Trigonal In2Sb2S3Te3 from first principles

In2Sb2S3Te3 was derived from Bi2Sb2S3Te3 (R-3m; itself made from Bi2Te3 by substitution) by replacing Bi by In.

We optimised the atoms and lattice with plane-wave r2SCAN+D3(BJ) in our DFT code, keeping the symmetry. For comparison we relaxed it with the hybrid HSE06+D3(BJ) (our DFT code) and rVV10 (our DFT code).

Computing times, on virtual CPUs of a shared AMD EPYC server
Method | k-points | One run
r2SCAN+D3(BJ) (our DFT code) | 8×8×8 | 2.2 min on 1 CPU
rVV10 (our DFT code) | 8×8×8 | 77 s on 1 CPU
r2SCAN+rVV10 (VASP) | 8×8×8 | not given
TM (VASP) | 8×8×8 | not given
HISS+SOC (our DFT code) | 5×5×5 | 2.7 min on 16 CPUs
HSE06+D3(BJ) (our DFT code) | 8×8×8 | 50 s on 16 CPUs
One run is the wall time to compute the 10-atom cell from scratch, at fixed geometry with those k-points, plus any analysis of its bands, orbitals and charges, which differs between methods.

The formation energy's elemental references include the S8 molecule. HSE06+D3(BJ) (our DFT code): In tests on layered crystals, this functional made a layer's own lattice about 1% too small, and put the layers about 3% too close. HSE06+D3(BJ) tends to make a metal's bands too wide and its moments too large, so a GGA is often nearer to measurement. The density of states is a broadened average over interpolated bands, and can be 20% or more from the value at the Fermi level itself.

{"space_group": "R-3m (No. 166, hexagonal axes)", "abc_angstrom": [4.001, 4.001, 58.394], "angles": [90, 90, 120], "sites": [["S", "6c", 0, 0, 0.3823], ["S", "3a", 0, 0, 0], ["Sb", "6c", 0, 0, 0.2028], ["Te", "6c", 0, 0, 0.0997], ["Te", "3b", 0, 0, 0.5], ["In", "6c", 0, 0, 0.3041]]}

Formation energy (eV/atom): r2SCAN+D3(BJ) gives −0.418, HSE06+D3(BJ) gives −0.408, rVV10 gives −0.334
Volume per atom (Å³): r2SCAN+D3(BJ) gives 26.99, HSE06+D3(BJ) gives 25.43, rVV10 gives 28.06
Density of states at E_F (states/eV per atom): r2SCAN+D3(BJ) gives 0.22, HSE06+D3(BJ) gives 0.18, rVV10 gives 0.31
Highest phonon at Γ (cm⁻¹): r2SCAN+D3(BJ) gives 255, rVV10 gives 225

It has no band gap in r2SCAN+D3(BJ). It has none in HSE06+D3(BJ) either. With 11×11×11 k-points in place of 8×8×8, r2SCAN+D3(BJ) gives a density of states at E_F of 0.18 states/eV per atom.

At 0 K, r2SCAN+D3(BJ) finds it unstable, with imaginary vibration at the zone centre (down to 64i cm⁻¹).